BaSnHf2O6 (Pmm2)

This crystal was derived from BaPbHf2O6 (Pmm2; itself made from BaTiO3 by substitution) by replacing Pb by Sn.

VASP relaxed the cell in PBEsol, with PBE PAW potentials (O, Sn_d, Ba_sv_GW, Hf_pv), a 520 eV cutoff, Gaussian smearing of 0.02 eV. That geometry also served for the hybrid PBE0@PBE (GPAW) and r2SCAN+rVV10 (VASP). A copy was also relaxed with the machine-learned potential MACE-MPA-0.

Computing times, on virtual CPUs of a shared server
Method | k-points | One run
PBEsol (VASP) | 7×3×7 | not given
r2SCAN+rVV10 (VASP) | 7×3×7 | not given
PBE0@PBE (GPAW) | 4×2×4 | 5.3 min on 4 CPUs
MACE-MPA-0 | n/a | under 1 s on 1 CPU
One run is the wall time to compute the 10-atom cell from scratch, at fixed geometry with those k-points, plus any analysis of its bands, orbitals and charges, which differs between methods.

In PBEsol, the conduction edge lies off the points of symmetry and was only roughly located, which at times puts the electron mass 10% or more off.

Band gap (eV): PBEsol gives 3.16, PBE0@PBE gives 4.91, r2SCAN+rVV10 gives 3.57
Formation energy (eV/atom): PBEsol gives −3.063, MACE-MPA-0 gives −3.104
Volume per atom (Å³): PBEsol gives 14.14, MACE-MPA-0 gives 14.84
Bulk modulus (GPa): PBEsol gives 154
Harmonic-mean electron mass (m_e): PBEsol gives 0.881
Long-wavelength refractive index: PBEsol gives 2.30
Shear modulus (GPa): PBEsol gives 74
Debye temperature from elasticity (K): PBEsol gives 410
Highest TO phonon at Γ (cm⁻¹): PBEsol gives 730, MACE-MPA-0 gives 689

In PBEsol the gap is nearly direct; the valence edge is mainly O p and Sn s.

At 0 K, PBEsol finds no imaginary vibration at the zone centre, though MACE-MPA-0 finds it unstable against strain.

The crystal is orthorhombic (Pmm2). Its primitive cell in extended XYZ format, in Å:
10
Lattice="4.1269 0 0 0 8.2523 0 0 0 4.1518" pbc="T T T"
O 2.063 6.085 4.01
O 0 0 3.889
O 0 6.319 1.811
O 2.063 2.168 4.01
O 0 4.126 4.135
O 0 1.933 1.811
Ba 2.063 0 1.736
Hf 0 6.189 3.805
Hf 0 2.063 3.805
Sn 2.063 4.126 1.214

Sn has 4 O at 2.38 to 2.40 Å.